Relaxed structures: AgGaAl5

In AgGaAl5, one Ga atom in 4 was replaced by Cd or Hg. All runs used one cell of 28 atoms, in which the atoms and the lattice relaxed.

AgGaAl5 (P4/mmm), relaxed in PBEsol (GPAW):
{"group": "P4/mmm", "cell": {"a": 3.974, "c": 7.801}, "sites": [["Ag", "1a", 0, 0, 0], ["Al", "1d", 0.5, 0.5, 0.5], ["Al", "4i", 0, 0.5, 0.2308], ["Ga", "1b", 0, 0, 0.5]]}

AgGaAl5 (P4/mmm), relaxed in rMS-RPBEl (VASP):
{"group": "P4/mmm", "cell": {"a": 3.987, "c": 7.841}, "sites": [["Ag", "1a", 0, 0, 0], ["Al", "1d", 0.5, 0.5, 0.5], ["Al", "4i", 0, 0.5, 0.2309], ["Ga", "1b", 0, 0, 0.5]]}

Cd substituting for Ga in AgGaAl5 (P4/mmm), 1 in 4, relaxed in r2SCAN (VASP):
{"group": "I4/mmm", "cell": {"a": 7.927, "c": 15.779}, "sites": [["Ag", "4d", 0, 0.5, 0.25], ["Ag", "4e", 0, 0, 0.2512], ["Al", "8h", 0.2466, 0.2466, 0.5], ["Al", "16n", 0, 0.2504, 0.3678], ["Al", "16n", 0, 0.2519, 0.1347], ["Cd", "2a", 0, 0, 0], ["Ga", "2b", 0, 0, 0.5], ["Ga", "4c", 0, 0.5, 0]]}

Cd substituting for Ga in AgGaAl5 (P4/mmm), 1 in 4, relaxed in PBEsol (GPAW):
{"group": "I4/mmm", "cell": {"a": 7.975, "c": 15.683}, "sites": [["Ag", "4d", 0, 0.5, 0.25], ["Ag", "4e", 0, 0, 0.2516], ["Al", "8h", 0.2471, 0.2471, 0.5], ["Al", "16n", 0, 0.2508, 0.3658], ["Al", "16n", 0, 0.2513, 0.1369], ["Cd", "2a", 0, 0, 0], ["Ga", "2b", 0, 0, 0.5], ["Ga", "4c", 0, 0.5, 0]]}

Cd substituting for Ga in AgGaAl5 (P4/mmm), 1 in 4, relaxed in rMS-RPBEl (VASP):
{"group": "I4/mmm", "cell": {"a": 8.014, "c": 15.756}, "sites": [["Ag", "4d", 0, 0.5, 0.25], ["Ag", "4e", 0, 0, 0.2518], ["Al", "8h", 0.2467, 0.2467, 0.5], ["Al", "16n", 0, 0.2509, 0.3658], ["Al", "16n", 0, 0.2514, 0.1371], ["Cd", "2a", 0, 0, 0], ["Ga", "2b", 0, 0, 0.5], ["Ga", "4c", 0, 0.5, 0]]}

Hg substituting for Ga in AgGaAl5 (P4/mmm), 1 in 4, relaxed in r2SCAN (VASP):
{"group": "I4/mmm", "cell": {"a": 7.914, "c": 15.827}, "sites": [["Ag", "4d", 0, 0.5, 0.25], ["Ag", "4e", 0, 0, 0.2517], ["Al", "8h", 0.2472, 0.2472, 0.5], ["Al", "16n", 0, 0.2509, 0.3683], ["Al", "16n", 0, 0.2516, 0.1355], ["Ga", "2b", 0, 0, 0.5], ["Ga", "4c", 0, 0.5, 0], ["Hg", "2a", 0, 0, 0]]}

Hg substituting for Ga in AgGaAl5 (P4/mmm), 1 in 4, relaxed in PBEsol (GPAW):
{"group": "I4/mmm", "cell": {"a": 7.964, "c": 15.739}, "sites": [["Ag", "4d", 0, 0.5, 0.25], ["Ag", "4e", 0, 0, 0.2522], ["Al", "8h", 0.2474, 0.2474, 0.5], ["Al", "16n", 0, 0.2511, 0.1378], ["Al", "16n", 0, 0.2512, 0.3662], ["Ga", "2b", 0, 0, 0.5], ["Ga", "4c", 0, 0.5, 0], ["Hg", "2a", 0, 0, 0]]}

Hg substituting for Ga in AgGaAl5 (P4/mmm), 1 in 4, relaxed in rMS-RPBEl (VASP):
{"group": "I4/mmm", "cell": {"a": 7.992, "c": 15.857}, "sites": [["Ag", "4d", 0, 0.5, 0.25], ["Ag", "4e", 0, 0, 0.2525], ["Al", "8h", 0.2477, 0.2477, 0.5], ["Al", "16n", 0, 0.2507, 0.1378], ["Al", "16n", 0, 0.2514, 0.3665], ["Ga", "2b", 0, 0, 0.5], ["Ga", "4c", 0, 0.5, 0], ["Hg", "2a", 0, 0, 0]]}
